Ge4S6TeSe (Pm)

This crystal was built from Sn2S3Se (Pm; itself made from SnS2 by substitution) by replacing 50% of the Se by Te in an ordered pattern, then replacing Sn by Ge.

The geometry is from PBE+D3(BJ) (420 eV cutoff) under symmetry constraints. Single-point runs followed with r2SCAN+rVV10.

Computing times, on virtual CPUs of a shared Intel Xeon (Granite Rapids) server
Method | k-points | One run
PBE+D3(BJ) | 5×9×3 | 3 min on 1 CPU
r2SCAN+rVV10 | 5×9×3 | 4.1 min on 1 CPU
One run is the wall time to compute the 12-atom cell from scratch, at fixed geometry with those k-points, plus any analysis of its bands, orbitals and charges, which differs between methods.

The density of states is a broadened average over interpolated bands, and can be 20% or more from the value at the Fermi level itself. The formation energy's elemental references include the S8 molecule.

Monoclinic, Pm (No. 6), with a = 6.101 Å, b = 3.429 Å, c = 11.972 Å, β = 91.5°
S 1a (0.675, 0, 0.2487), 1b (0.828, 1/2, 0.7734), 1a (0.982, 0, 0.0110), 1a (0.016, 0, 0.4794), 1b (0.175, 1/2, 0.2488), 1b (0.495, 1/2, 0.0016)
Te 1a (0.316, 0, 0.7307)
Se 1b (0.525, 1/2, 0.4937)
Ge 1b (0.850, 1/2, 0.3623), 1a (0.655, 0, 0.8835), 1a (0.343, 0, 0.3655), 1b (0.139, 1/2, 0.9015)

Property | PBE+D3(BJ) | r2SCAN+rVV10
Formation energy (eV/atom) | −0.259 | n/a
Volume per atom (Å³) | 20.87 | n/a
Density of states within 0.4 eV of E_F (states/eV per atom) | 0.22 | 0.17

It has no band gap in PBE+D3(BJ), and the states at the Fermi level are mainly S p and Te p.